Relaxed structures: Mg2Mn2N

A uniaxial stress strained Mg2Mn2N along [100]. Positive strain is tensile. Indices refer to the conventional cell of the ordered crystal (P4/mmm). The atoms and the rest of the lattice relaxed, so that the only stress is the imposed one.

Mg2Mn2N (P4/mmm), +0.5% uniaxial strain along [100], spin-polarized, not the ground state, relaxed in PBE (VASP):
{"group": "Pmmm", "cell": {"a": 3.654, "b": 4.343, "c": 4.367}, "sites": [["Mg", "1d", 0.5, 0, 0.5], ["Mg", "1f", 0.5, 0.5, 0], ["Mn", "1a", 0, 0, 0], ["Mn", "1g", 0, 0.5, 0.5], ["N", "1h", 0.5, 0.5, 0.5]]}

Mg2Mn2N (P4/mmm), +1% uniaxial strain along [100], spin-polarized, not the ground state, relaxed in PBE (VASP):
{"group": "Pmmm", "cell": {"a": 3.651, "b": 4.341, "c": 4.389}, "sites": [["Mg", "1d", 0.5, 0, 0.5], ["Mg", "1f", 0.5, 0.5, 0], ["Mn", "1a", 0, 0, 0], ["Mn", "1g", 0, 0.5, 0.5], ["N", "1h", 0.5, 0.5, 0.5]]}

Mg2Mn2N (P4/mmm), +1.5% uniaxial strain along [100], spin-polarized, not the ground state, relaxed in PBE (VASP):
{"group": "Pmmm", "cell": {"a": 3.648, "b": 4.339, "c": 4.411}, "sites": [["Mg", "1d", 0.5, 0, 0.5], ["Mg", "1f", 0.5, 0.5, 0], ["Mn", "1a", 0, 0, 0], ["Mn", "1g", 0, 0.5, 0.5], ["N", "1h", 0.5, 0.5, 0.5]]}

Mg2Mn2N (P4/mmm), +1.5% uniaxial strain along [100], other dimensions held, spin-polarized, not the ground state, relaxed in PBE (VASP):
{"group": "Pmmm", "cell": {"a": 3.658, "b": 4.345, "c": 4.411}, "sites": [["Mg", "1d", 0.5, 0, 0.5], ["Mg", "1f", 0.5, 0.5, 0], ["Mn", "1a", 0, 0, 0], ["Mn", "1g", 0, 0.5, 0.5], ["N", "1h", 0.5, 0.5, 0.5]]}
